Relaxed structures: ZnCdSnO3

In ZnCdSnO3, every Sn atom was replaced by Cu, Ge or Pb. Each began in the structure of ZnCdSnO3, and the atoms and the lattice relaxed within its symmetry.

ZnCdSnO3 (P4mm), unstable to distortion according to a learned potential, relaxed in r2SCAN+rVV10 (VASP):
{"group": "P4mm", "cell": {"a": 3.99, "c": 11.654}, "sites": [["Cd", "1a", 0, 0, 0.4356], ["Cd", "1b", 0.5, 0.5, 0.9384], ["O", "2c", 0, 0.5, 0.009], ["O", "2c", 0, 0.5, 0.3584], ["O", "2c", 0, 0.5, 0.6341], ["Sn", "1a", 0, 0, 0.7293], ["Sn", "1b", 0.5, 0.5, 0.267], ["Zn", "1a", 0, 0, 0.0377], ["Zn", "1b", 0.5, 0.5, 0.589]]}

ZnCdCuO3 (P4mm), spin-polarized, unstable to distortion according to a learned potential, relaxed in rev-vdW-DF2 (VASP):
{"group": "P4mm", "cell": {"a": 3.96, "c": 9.957}, "sites": [["Cd", "1a", 0, 0, 0.4223], ["Cd", "1b", 0.5, 0.5, 0.917], ["Cu", "1a", 0, 0, 0.6928], ["Cu", "1b", 0.5, 0.5, 0.2954], ["O", "2c", 0, 0.5, 0.0127], ["O", "2c", 0, 0.5, 0.3227], ["O", "2c", 0, 0.5, 0.6661], ["Zn", "1a", 0, 0, 0.0563], ["Zn", "1b", 0.5, 0.5, 0.6131]]}

ZnCdGeO3 (P4mm), unstable to distortion according to a learned potential, relaxed in rev-vdW-DF2 (VASP):
{"group": "P4mm", "cell": {"a": 3.977, "c": 11.123}, "sites": [["Cd", "1a", 0, 0, 0.4283], ["Cd", "1b", 0.5, 0.5, 0.9303], ["Ge", "1a", 0, 0, 0.7299], ["Ge", "1b", 0.5, 0.5, 0.2653], ["O", "2c", 0, 0.5, 0.0098], ["O", "2c", 0, 0.5, 0.3453], ["O", "2c", 0, 0.5, 0.6464], ["Zn", "1a", 0, 0, 0.0429], ["Zn", "1b", 0.5, 0.5, 0.6001]]}

ZnCdPbO3 (P4mm), unstable to distortion according to a learned potential, relaxed in rev-vdW-DF2 (VASP):
{"group": "P4mm", "cell": {"a": 4.085, "c": 11.784}, "sites": [["Cd", "1a", 0, 0, 0.433], ["Cd", "1b", 0.5, 0.5, 0.9434], ["O", "2c", 0, 0.5, 0.0083], ["O", "2c", 0, 0.5, 0.3629], ["O", "2c", 0, 0.5, 0.6311], ["Pb", "1a", 0, 0, 0.7331], ["Pb", "1b", 0.5, 0.5, 0.2628], ["Zn", "1a", 0, 0, 0.0348], ["Zn", "1b", 0.5, 0.5, 0.5882]]}

ZnCdPbO3 (P4mm), held on the lattice of ZnCdSnO3, relaxed in r2SCAN+rVV10 (VASP):
{"group": "P4mm", "cell": {"a": 3.988, "c": 11.686}, "sites": [["Cd", "1a", 0, 0, 0.4408], ["Cd", "1b", 0.5, 0.5, 0.9383], ["O", "2c", 0, 0.5, 0.0092], ["O", "2c", 0, 0.5, 0.3651], ["O", "2c", 0, 0.5, 0.6284], ["Pb", "1a", 0, 0, 0.7336], ["Pb", "1b", 0.5, 0.5, 0.2626], ["Zn", "1a", 0, 0, 0.0387], ["Zn", "1b", 0.5, 0.5, 0.5806]]}

ZnCdPbO3 (P4mm), held on the lattice of ZnCdSnO3, relaxed in rev-vdW-DF2 (VASP):
{"group": "P4mm", "cell": {"a": 4.028, "c": 11.849}, "sites": [["Cd", "1a", 0, 0, 0.4374], ["Cd", "1b", 0.5, 0.5, 0.9393], ["O", "2c", 0, 0.5, 0.0094], ["O", "2c", 0, 0.5, 0.3637], ["O", "2c", 0, 0.5, 0.6296], ["Pb", "1a", 0, 0, 0.7333], ["Pb", "1b", 0.5, 0.5, 0.2623], ["Zn", "1a", 0, 0, 0.0386], ["Zn", "1b", 0.5, 0.5, 0.584]]}
